Crystal record: TiV3Mo4Pd4 (I4mm)

This crystal was built from VMoPd (P4/nmm) by replacing 25% of the V by Ti in an ordered pattern.

Method
Our DFT code relaxed the cell in r2SCAN, with our DFT code's soft PAW datasets, plane waves to 500 eV, Gaussian smearing of 0.1 eV. A copy was also relaxed with the hybrid HSE06 (our DFT code), PBEsol (our DFT code) and the machine-learned potential SevenNet-0.

Computing times, on virtual CPUs of a shared AMD EPYC server
Method | k-points | One run
r2SCAN (our DFT code) | 7×7×7 | 1.7 min on 1 CPU
r2SCAN (VASP) | 7×7×7 | not given
PBEsol (our DFT code) | 7×7×7 | 77 s on 1 CPU
r2SCAN-L (VASP) | 7×7×7 | not given
r2SCAN+SOC (our DFT code) | 7×7×7 | 2 min on 4 CPUs
HSE06 (our DFT code) | 7×7×7 | 97 s on 12 CPUs
SevenNet-0 | n/a | under 1 s on 1 CPU
One run is the wall time to compute the 12-atom cell from scratch, at fixed geometry with those k-points, plus any analysis of its bands, orbitals and charges, which differs between methods.

HSE06 tends to make a metal's bands too wide and its moments too large, so a GGA is often nearer to measurement. The density of states is a broadened average over interpolated bands, and can be 20% or more from the value at the Fermi level itself.

Structure
Tetragonal, I4mm (No. 107), with a = 4.413 Å, c = 18.269 Å
Ti 2a (0, 0, 0.8684)
V 2a (0, 0, 0.3748), 4b (0, 1/2, 0.1279)
Mo 2a (0, 0, 0.0431), 2a (0, 0, 0.5438), 4b (0, 1/2, 0.4595)
Pd 2a (0, 0, 0.2012), 2a (0, 0, 0.7006), 4b (0, 1/2, 0.2967)

Properties
Formation energy (eV/atom): r2SCAN gives −0.233, HSE06 gives −0.283, PBEsol gives −0.228, SevenNet-0 gives −0.266
Volume per atom (Å³): r2SCAN gives 14.82, HSE06 gives 14.68, PBEsol gives 14.52, SevenNet-0 gives 14.96
Bulk modulus (GPa): PBEsol gives 222, SevenNet-0 gives 170
Density of states within 0.4 eV of E_F (states/eV per atom): r2SCAN gives 0.75, HSE06 gives 0.49, PBEsol gives 0.82
Shear modulus (GPa): PBEsol gives 81, SevenNet-0 gives 43
Debye temperature from elasticity (K): PBEsol gives 398, SevenNet-0 gives 292

It has no band gap in r2SCAN. It has none in HSE06 either.

Stability
At 0 K, PBEsol finds no imaginary vibration at the zone centre. Its r2SCAN energy of mixing from VMoPd and TiMoPd in the P4/nmm structure is −6 meV/atom.